Crystal record: Y2HfN3 (P-3m1)

The starting structure is a calculated one from the Open Quantum Materials Database.

Structure relaxed by r2SCAN in our DFT code. Relaxed separately: PBEsol (our DFT code) and the machine-learned potential SevenNet-l3i5.

Computing times, on virtual CPUs of a shared AMD EPYC server
Method | k-points | One run
r2SCAN (our DFT code) | 14×14×5 | 35 s on 1 CPU
r2SCAN (VASP) | 14×14×5 | not given
PBEsol (our DFT code) | 14×14×5 | 31 s on 1 CPU
r2SCAN+SOC (our DFT code) | 14×14×5 | 78 s on 1 CPU
TM (VASP) | 14×14×5 | not given
HSE06 (our DFT code) | 13×13×5 | 35 s on 8 CPUs
SevenNet-l3i5 | n/a | under 1 s on 1 CPU
One run is the wall time to compute the 6-atom cell from scratch, at fixed geometry with those k-points, plus any analysis of its bands, orbitals and charges, which differs between methods.

The density of states is a broadened average over interpolated bands, and can be 20% or more from the value at the Fermi level itself.

Trigonal, P-3m1 (No. 164), with a = 3.345 Å, c = 8.307 Å
N 1b (0, 0, 1/2), 2d (1/3, 2/3, 0.147)
Y 2d (2/3, 1/3, 0.331)
Hf 1a (0, 0, 0)

Property | Method and value
Formation energy (eV/atom) | r2SCAN gives −1.983, PBEsol gives −1.903, SevenNet-l3i5 gives −1.759
Volume per atom (Å³) | r2SCAN gives 13.42, PBEsol gives 13.14, SevenNet-l3i5 gives 13.55
Bulk modulus (GPa) | PBEsol gives 206, SevenNet-l3i5 gives 196
Density of states at E_F (states/eV per atom) | r2SCAN gives 0.18, PBEsol gives 0.18
Shear modulus (GPa) | PBEsol gives 151, SevenNet-l3i5 gives 105
Debye temperature from elasticity (K) | PBEsol gives 591, SevenNet-l3i5 gives 501
Highest phonon at Γ (cm⁻¹) | PBEsol gives 523, SevenNet-l3i5 gives 499

It has no band gap in r2SCAN, and the states at the Fermi level are mainly Y d and Hf d. It has none in HSE06 either.

At 0 K, PBEsol finds no imaginary vibration at the zone centre.